Relaxed structures: CuInSn

In CuInSn, every Cu atom was replaced by Ag or Au. Each began in the structure of CuInSn, and the atoms and the lattice relaxed within its symmetry.

CuInSn (I4mm), unstable to distortion according to a learned potential, relaxed in PBE+D3(BJ) (VASP):
{"group": "I4mm", "cell": {"a": 3.156, "c": 12.267}, "sites": [["Cu", "2a", 0, 0, 0.3332], ["In", "2a", 0, 0, 0.6895], ["Sn", "2a", 0, 0, 0.9773]]}

AgInSn (I4mm), relaxed in PBE+D3(BJ) (VASP):
{"group": "I4mm", "cell": {"a": 3.268, "c": 12.672}, "sites": [["Ag", "2a", 0, 0, 0.3319], ["In", "2a", 0, 0, 0.68], ["Sn", "2a", 0, 0, 0.9881]]}

AuInSn (I4mm), held on the lattice of CuInSn, relaxed in PBE+D3(BJ) (VASP):
{"group": "I4mm", "cell": {"a": 3.156, "c": 12.266}, "sites": [["Au", "2a", 0, 0, 0.3315], ["In", "2a", 0, 0, 0.6795], ["Sn", "2a", 0, 0, 0.989]]}
